Relaxed structures: CsI

Films of CsI with (001) faces were cut to different thicknesses. Each has the bulk's composition, and bare surfaces. The in-plane lattice was held at the bulk's, and all atoms relaxed.

CsI (Fm-3m), relaxed in LDA (SIESTA):
{"group": "Fm-3m", "cell": {"a": 7.431}, "sites": [["Cs", "4a", 0, 0, 0], ["I", "4b", 0, 0, 0.5]]}

The (001) surface of CsI (Fm-3m), 3.8 Å film, relaxed in PBEsol (GPAW):
2
Lattice="5.4053 0 0 0 5.4053 0 0 0 13" pbc="T T F"
I 0 0 6.5
Cs 2.703 2.703 6.5

The (001) surface of CsI (Fm-3m), 3.8 Å film, relaxed in LDA (SIESTA):
2
Lattice="5.2545 0 0 0 5.2545 0 0 0 13" pbc="T T F"
I 0 0 6.5
Cs 2.627 2.627 6.5

The (001) surface of CsI (Fm-3m), 7.6 Å film, relaxed in PBEsol (GPAW):
4
Lattice="5.4053 0 0 0 5.4053 0 0 0 16.816" pbc="T T F"
I 0 0 6.509
Cs 2.703 2.703 6.549
Cs 0 0 10.267
I 2.703 2.703 10.307

The (001) surface of CsI (Fm-3m), 7.6 Å film, relaxed in LDA (SIESTA):
4
Lattice="5.2545 0 0 0 5.2545 0 0 0 16.816" pbc="T T F"
I 0 0 6.562
Cs 2.627 2.627 6.6
Cs 0 0 10.216
I 2.627 2.627 10.254

The (001) surface of CsI (Fm-3m), 11.4 Å film, relaxed in PBEsol (GPAW):
6
Lattice="5.4053 0 0 0 5.4053 0 0 0 20.6319" pbc="T T F"
I 0 0 6.504
Cs 2.703 2.703 6.538
Cs 0 0 10.316
I 2.703 2.703 10.316
I 0 0 14.128
Cs 2.703 2.703 14.094

The (001) surface of CsI (Fm-3m), 11.4 Å film, relaxed in LDA (SIESTA):
6
Lattice="5.2545 0 0 0 5.2545 0 0 0 20.6319" pbc="T T F"
I 0 0 6.613
Cs 2.627 2.627 6.643
Cs 0 0 10.316
I 2.627 2.627 10.316
I 0 0 14.019
Cs 2.627 2.627 13.989

The (001) surface of CsI (Fm-3m), 15.3 Å film, relaxed in PBEsol (GPAW):
8
Lattice="5.4053 0 0 0 5.4053 0 0 0 24.4479" pbc="T T F"
I 0 0 6.499
Cs 2.703 2.703 6.535
Cs 0 0 10.304
I 2.703 2.703 10.311
I 0 0 14.137
Cs 2.703 2.703 14.144
Cs 0 0 17.913
I 2.703 2.703 17.949

The (001) surface of CsI (Fm-3m), 15.3 Å film, relaxed in LDA (SIESTA):
8
Lattice="5.2545 0 0 0 5.2545 0 0 0 24.4479" pbc="T T F"
I 0 0 6.665
Cs 2.627 2.627 6.697
Cs 0 0 10.36
I 2.627 2.627 10.367
I 0 0 14.081
Cs 2.627 2.627 14.088
Cs 0 0 17.751
I 2.627 2.627 17.783
